Orthorhombic Zr2ScPt3Zn3 from first principles

Zr2ScPt3Zn3 was derived from ScPtZn (P-62m) by replacing 66.7% of the Sc by Zr in an ordered pattern.

Method
We optimised the atoms and lattice with plane-wave r2SCAN, keeping the symmetry. For comparison we relaxed it with PBEsol and the machine-learned potential PET-OMAD-S.

Computing times, on virtual CPUs of a shared AMD EPYC server
Method | k-points | One run
r2SCAN | 6×6×10 | 2.2 min on 1 CPU
PBEsol | 6×6×10 | 72 s on 1 CPU
r2SCAN+D3(BJ)-ATM | 6×6×10 | 88 s on 1 CPU
PET-OMAD-S | n/a | under 1 s on 1 CPU
One run is the wall time to compute the 9-atom cell from scratch, at fixed geometry with those k-points, plus any analysis of its bands, orbitals and charges, which differs between methods.

The density of states is a broadened average over interpolated bands, and can be 20% or more from the value at the Fermi level itself.

Structure
data_Zr2ScPt3Zn3
_symmetry_space_group_name_H-M 'Amm2'
_symmetry_Int_Tables_number 38
_cell_length_a 3.534
_cell_length_b 12.336
_cell_length_c 7.157
_cell_angle_alpha 90
_cell_angle_beta 90
_cell_angle_gamma 90
loop_
_atom_site_label
_atom_site_fract_x
_atom_site_fract_y
_atom_site_fract_z
Zr1 0 0.2991 0.3012
Sc1 0 0 0.3971
Zn1 0.5 0.1309 0.1338
Zn2 0.5 0 0.7326
Pt1 0 0 0.9982
Pt2 0.5 0.3327 0.0011

Properties
Property | r2SCAN | PBEsol | PET-OMAD-S
Formation energy (eV/atom) | −0.927 | −0.847 | −0.862
Volume per atom (Å³) | 17.33 | 16.94 | 16.91
Bulk modulus (GPa) | 148 | 149 | 141
Density of states within 0.4 eV of E_F (states/eV per atom) | 0.64 | 0.66 | n/a
Shear modulus (GPa) | 42 | n/a | 48
Debye temperature from elasticity (K) | 255 | n/a | 273

It has no band gap in r2SCAN.

Stability
At 0 K, PBEsol finds no imaginary vibration at the zone centre. Its r2SCAN energy of mixing from ScPtZn and ZrPtZn in the P-62m structure is +3 meV/atom.